Relaxed structures: BaCaTi2O6

A uniaxial stress strained BaCaTi2O6 along [110]. Positive strain is tensile. The atoms and the rest of the lattice relaxed, so that the only stress is the imposed one.

BaCaTi2O6 (P4/mmm), unstable to distortion according to a learned potential, relaxed in rVV10 (Quantum ESPRESSO):
{"group": "P4/mmm", "cell": {"a": 3.964, "c": 7.911}, "sites": [["Ba", "1d", 0.5, 0.5, 0.5], ["Ca", "1c", 0.5, 0.5, 0], ["O", "1a", 0, 0, 0], ["O", "1b", 0, 0, 0.5], ["O", "4i", 0, 0.5, 0.2357], ["Ti", "2g", 0, 0, 0.2415]]}

BaCaTi2O6 (P4/mmm), -1% uniaxial strain along [110], relaxed in r2SCAN (VASP):
{"group": "Cmmm", "cell": {"a": 5.503, "b": 5.572, "c": 7.867}, "sites": [["Ba", "2c", 0, 0.5, 0.5], ["Ca", "2b", 0, 0.5, 0], ["O", "2a", 0, 0, 0], ["O", "2d", 0, 0, 0.5], ["O", "8m", 0.25, 0.25, 0.2363], ["Ti", "4k", 0, 0, 0.2418]]}

BaCaTi2O6 (P4/mmm), -1% uniaxial strain along [110], relaxed in PBEsol (VASP):
{"group": "Cmmm", "cell": {"a": 5.476, "b": 5.546, "c": 7.824}, "sites": [["Ba", "2c", 0, 0.5, 0.5], ["Ca", "2b", 0, 0.5, 0], ["O", "2a", 0, 0, 0], ["O", "2d", 0, 0, 0.5], ["O", "8m", 0.25, 0.25, 0.2372], ["Ti", "4k", 0, 0, 0.2426]]}

BaCaTi2O6 (P4/mmm), -0.5% uniaxial strain along [110], relaxed in r2SCAN (VASP):
{"group": "Cmmm", "cell": {"a": 5.531, "b": 5.565, "c": 7.857}, "sites": [["Ba", "2c", 0, 0.5, 0.5], ["Ca", "2b", 0, 0.5, 0], ["O", "2a", 0, 0, 0], ["O", "2d", 0, 0, 0.5], ["O", "8m", 0.25, 0.25, 0.2363], ["Ti", "4k", 0, 0, 0.2419]]}

BaCaTi2O6 (P4/mmm), -0.5% uniaxial strain along [110], relaxed in PBEsol (VASP):
{"group": "Cmmm", "cell": {"a": 5.503, "b": 5.538, "c": 7.815}, "sites": [["Ba", "2c", 0, 0.5, 0.5], ["Ca", "2b", 0, 0.5, 0], ["O", "2a", 0, 0, 0], ["O", "2d", 0, 0, 0.5], ["O", "8m", 0.25, 0.25, 0.2372], ["Ti", "4k", 0, 0, 0.2426]]}

BaCaTi2O6 (P4/mmm), +0.5% uniaxial strain along [110], relaxed in r2SCAN (VASP):
{"group": "Cmmm", "cell": {"a": 5.553, "b": 5.587, "c": 7.838}, "sites": [["Ba", "2c", 0, 0.5, 0.5], ["Ca", "2b", 0, 0.5, 0], ["O", "2a", 0, 0, 0], ["O", "2d", 0, 0, 0.5], ["O", "8m", 0.25, 0.25, 0.2363], ["Ti", "4k", 0, 0, 0.242]]}

BaCaTi2O6 (P4/mmm), +0.5% uniaxial strain along [110], relaxed in PBEsol (VASP):
{"group": "Cmmm", "cell": {"a": 5.524, "b": 5.559, "c": 7.797}, "sites": [["Ba", "2c", 0, 0.5, 0.5], ["Ca", "2b", 0, 0.5, 0], ["O", "2a", 0, 0, 0], ["O", "2d", 0, 0, 0.5], ["O", "8m", 0.25, 0.25, 0.2372], ["Ti", "4k", 0, 0, 0.2427]]}

BaCaTi2O6 (P4/mmm), +1% uniaxial strain along [110], relaxed in r2SCAN (VASP):
{"group": "Cmmm", "cell": {"a": 5.547, "b": 5.615, "c": 7.828}, "sites": [["Ba", "2c", 0, 0.5, 0.5], ["Ca", "2b", 0, 0.5, 0], ["O", "2a", 0, 0, 0], ["O", "2d", 0, 0, 0.5], ["O", "8m", 0.25, 0.25, 0.2363], ["Ti", "4k", 0, 0, 0.242]]}

BaCaTi2O6 (P4/mmm), +1% uniaxial strain along [110], relaxed in PBEsol (VASP):
{"group": "Cmmm", "cell": {"a": 5.518, "b": 5.586, "c": 7.788}, "sites": [["Ba", "2c", 0, 0.5, 0.5], ["Ca", "2b", 0, 0.5, 0], ["O", "2a", 0, 0, 0], ["O", "2d", 0, 0, 0.5], ["O", "8m", 0.25, 0.25, 0.2373], ["Ti", "4k", 0, 0, 0.2428]]}

BaCaTi2O6 (P4/mmm), +1% uniaxial strain along [110], relaxed in rVV10 (Quantum ESPRESSO):
{"group": "Cmmm", "cell": {"a": 5.594, "b": 5.662, "c": 7.89}, "sites": [["Ba", "2c", 0, 0.5, 0.5], ["Ca", "2b", 0, 0.5, 0], ["O", "2a", 0, 0, 0], ["O", "2d", 0, 0, 0.5], ["O", "8m", 0.25, 0.25, 0.2358], ["Ti", "4k", 0, 0, 0.2416]]}

BaCaTi2O6 (P4/mmm), +1% uniaxial strain along [110], other dimensions held, relaxed in r2SCAN (VASP):
{"group": "Cmmm", "cell": {"a": 5.559, "b": 5.615, "c": 7.848}, "sites": [["Ba", "2c", 0, 0.5, 0.5], ["Ca", "2b", 0, 0.5, 0], ["O", "2a", 0, 0, 0], ["O", "2d", 0, 0, 0.5], ["O", "8m", 0.25, 0.25, 0.2363], ["Ti", "4k", 0, 0, 0.2419]]}

BaCaTi2O6 (P4/mmm), +1% uniaxial strain along [110], other dimensions held, relaxed in PBEsol (VASP):
{"group": "Cmmm", "cell": {"a": 5.531, "b": 5.586, "c": 7.806}, "sites": [["Ba", "2c", 0, 0.5, 0.5], ["Ca", "2b", 0, 0.5, 0], ["O", "2a", 0, 0, 0], ["O", "2d", 0, 0, 0.5], ["O", "8m", 0.25, 0.25, 0.2373], ["Ti", "4k", 0, 0, 0.2427]]}
